Crystal record: VNi2Zn (P4/mmm)

VNi2Zn was built from VRu2Zn (P4/mmm) by replacing Ru by Ni.

r2SCAN: meta-GGA DFT (our DFT code), gave the structure
PBEsol: plane-wave DFT (our DFT code), relaxed for itself

Computing times, on virtual CPUs of a shared Intel Xeon server
Method | k-points | One run
r2SCAN (our DFT code) | 13×13×6 | 59 s on 1 CPU
PBEsol (our DFT code) | 13×13×6 | 40 s on 1 CPU
SCAN+rVV10 (VASP) | 13×13×6 | not given
SCAN (VASP) | 13×13×6 | not given
HSE06 (our DFT code) | 11×11×5 | 87 s on 2 CPUs
HSE03 (our DFT code) | 11×11×5 | 79 s on 2 CPUs
One run is the wall time to compute the 4-atom cell from scratch, at fixed geometry with those k-points, plus any analysis of its bands, orbitals and charges, which differs between methods.

The cell's proportions changed by 38% as it relaxed. The properties listed below are for a state with no moment on Ni. The plasma energy is the unscreened one, from the bands' slopes on the Fermi surface, which was sampled on a fine grid of its own, and not on the k-mesh. It is not the plasmon's energy, which is shifted by transitions between bands. Among metals that have been measured, Drude fits to optical data mostly come within 10% of such values for simple and noble metals. They are up to about 40% lower for transition metals and their compounds, and lower still for strongly correlated ones. The mean over directions is a root mean square. The resistivity is only the part that phonons cause in a perfect, ordered crystal, by the Boltzmann equation with harmonic phonons and no thermal expansion. In tests, half of 74 compounds measured 1.1 to 2 times r2SCAN's value, or 1.2 to 2.1 times PBEsol's, in part from their defects. A quarter measured more, carbides often several times as much, and a few about a third less than was computed. The mean over directions is the inverse of the mean conductivity, and is near a polycrystal's value.

The crystal is tetragonal (P4/mmm). Its primitive cell in extended XYZ format, in Å:
4
Lattice="2.5623 0 0 0 2.5623 0 0 0 7.0545" pbc="T T T"
V 0 0 0
Zn 0 0 3.527
Ni 1.281 1.281 1.775
Ni 1.281 1.281 5.28

Property | r2SCAN | PBEsol
Formation energy (eV/atom) | −0.221 | −0.249
Volume per atom (Å³) | 11.58 | 11.46
Resistivity from phonons at 300 K (mean over directions), in μΩ cm | 12.8 | 12.1
Drude plasma energy (mean over directions), in eV | 5.17 | 5.20

It has no band gap in r2SCAN, and the states at the Fermi level are mainly V d and Ni d. It has none in HSE06 or HSE03 either.

At 0 K, r2SCAN finds no imaginary vibration in a supercell of 200 atoms.